Relaxed structures: Sc2SbSe

Films of Sc2SbSe with (11-20) faces were cut to different thicknesses. Each has the bulk's composition, and bare surfaces. The in-plane lattice was held at the bulk's, and all atoms relaxed.

Sc2SbSe (P-6m2), relaxed in PBEsol:
{"group": "P-6m2", "cell": {"a": 3.939, "c": 6.699}, "sites": [["Sb", "1c", "1/3", "2/3", 0], ["Sc", "2g", 0, 0, 0.2597], ["Se", "1f", "2/3", "1/3", 0.5]]}

The (11-20) surface of Sc2SbSe (P-6m2), 3.9 Å film, relaxed in r2SCAN:
8
Lattice="6.7281 0 0 0 6.9436 0 0 0 14.9693" pbc="T T F"
Sb 0 1.736 5.992
Se 3.364 5.208 6.432
Sc 1.679 0 7.485
Sc 5.049 0 7.485
Sc 1.679 3.472 7.485
Sc 5.049 3.472 7.485
Se 3.364 1.736 8.537
Sb 0 5.208 8.978

The (11-20) surface of Sc2SbSe (P-6m2), 3.9 Å film, relaxed in PBEsol:
8
Lattice="6.6995 0 0 0 6.822 0 0 0 14.9693" pbc="T T F"
Sb 0 1.706 5.987
Se 3.35 5.116 6.439
Sc 1.668 0 7.484
Sc 5.031 0 7.484
Sc 1.668 3.411 7.485
Sc 5.031 3.411 7.485
Se 3.35 1.705 8.53
Sb 0 5.117 8.982

The (11-20) surface of Sc2SbSe (P-6m2), 5.9 Å film, relaxed in r2SCAN:
12
Lattice="6.7281 0 0 0 6.9436 0 0 0 16.9387" pbc="T T F"
Sb 0 1.252 6.254
Se 3.364 5.594 6.544
Sc 1.742 3.468 6.698
Sc 4.986 3.468 6.698
Sc 1.688 0.078 8.469
Sc 5.04 0.078 8.469
Se 3.364 2.263 8.469
Sb 0 4.737 8.469
Sc 1.742 3.468 10.24
Sc 4.986 3.468 10.24
Se 3.364 5.594 10.395
Sb 0 1.252 10.685

The (11-20) surface of Sc2SbSe (P-6m2), 5.9 Å film, relaxed in PBEsol:
12
Lattice="6.6995 0 0 0 6.822 0 0 0 16.9387" pbc="T T F"
Sb 0 1.211 6.29
Se 3.35 5.52 6.579
Sc 1.737 3.408 6.705
Sc 4.962 3.408 6.705
Sc 1.696 0.069 8.469
Sc 5.003 0.069 8.469
Se 3.35 2.235 8.469
Sb 0 4.642 8.469
Sc 1.737 3.408 10.234
Sc 4.962 3.408 10.234
Se 3.35 5.52 10.36
Sb 0 1.211 10.649

The (11-20) surface of Sc2SbSe (P-6m2), 7.9 Å film, relaxed in r2SCAN:
16
Lattice="6.7281 0 0 0 6.9436 0 0 0 18.908" pbc="T T F"
Sb 0 1.321 6.107
Se 3.364 5.526 6.468
Sc 1.718 3.464 6.858
Sc 5.01 3.464 6.858
Sc 1.705 0.043 8.134
Sc 5.023 0.043 8.134
Se 3.364 2.252 8.561
Sb 0 4.717 8.652
Sb 0 1.246 10.256
Se 3.364 5.724 10.347
Sc 1.705 3.515 10.774
Sc 5.023 3.515 10.774
Sc 1.718 6.936 12.05
Sc 5.01 6.936 12.05
Se 3.364 2.054 12.44
Sb 0 4.793 12.801

The (11-20) surface of Sc2SbSe (P-6m2), 7.9 Å film, relaxed in PBEsol:
16
Lattice="6.6995 0 0 0 6.822 0 0 0 18.908" pbc="T T F"
Sb 0 1.271 6.187
Se 3.35 5.447 6.505
Sc 1.717 3.401 6.887
Sc 4.982 3.401 6.887
Sc 1.723 0.037 8.185
Sc 4.976 0.037 8.185
Se 3.35 2.239 8.614
Sb 0 4.631 8.67
Sb 0 1.22 10.238
Se 3.35 5.65 10.294
Sc 1.723 3.448 10.723
Sc 4.976 3.448 10.723
Sc 1.717 6.812 12.021
Sc 4.982 6.812 12.021
Se 3.35 2.036 12.403
Sb 0 4.682 12.721

The (11-20) surface of Sc2SbSe (P-6m2), 9.8 Å film, relaxed in r2SCAN:
20
Lattice="6.7281 0 0 0 6.9436 0 0 0 20.8774" pbc="T T F"
Sb 0 1.283 6.156
Se 3.364 5.566 6.501
Sc 1.728 3.464 6.777
Sc 5 3.464 6.777
Sc 1.703 0.048 8.263
Sc 5.025 0.048 8.263
Se 3.364 2.262 8.502
Sb 0 4.713 8.535
Sb 0 1.132 10.439
Sc 1.761 3.45 10.439
Sc 4.967 3.45 10.439
Se 3.364 5.82 10.439
Sb 0 4.713 12.342
Se 3.364 2.262 12.375
Sc 1.703 0.048 12.615
Sc 5.025 0.048 12.615
Sc 1.728 3.464 14.101
Sc 5 3.464 14.101
Se 3.364 5.566 14.377
Sb 0 1.283 14.721

The (11-20) surface of Sc2SbSe (P-6m2), 9.8 Å film, relaxed in PBEsol:
20
Lattice="6.6995 0 0 0 6.822 0 0 0 20.8774" pbc="T T F"
Sb 0 1.241 6.227
Se 3.35 5.488 6.558
Sc 1.72 3.406 6.822
Sc 4.98 3.406 6.822
Sc 1.711 0.046 8.306
Sc 4.989 0.046 8.306
Se 3.35 2.224 8.531
Sb 0 4.628 8.582
Sb 0 1.105 10.439
Sc 1.775 3.385 10.439
Sc 4.924 3.385 10.439
Se 3.35 5.733 10.439
Se 3.35 2.224 12.346
Sb 0 4.628 12.295
Sc 1.711 0.046 12.572
Sc 4.989 0.046 12.572
Sc 1.72 3.406 14.055
Sc 4.98 3.406 14.055
Se 3.35 5.488 14.319
Sb 0 1.241 14.651
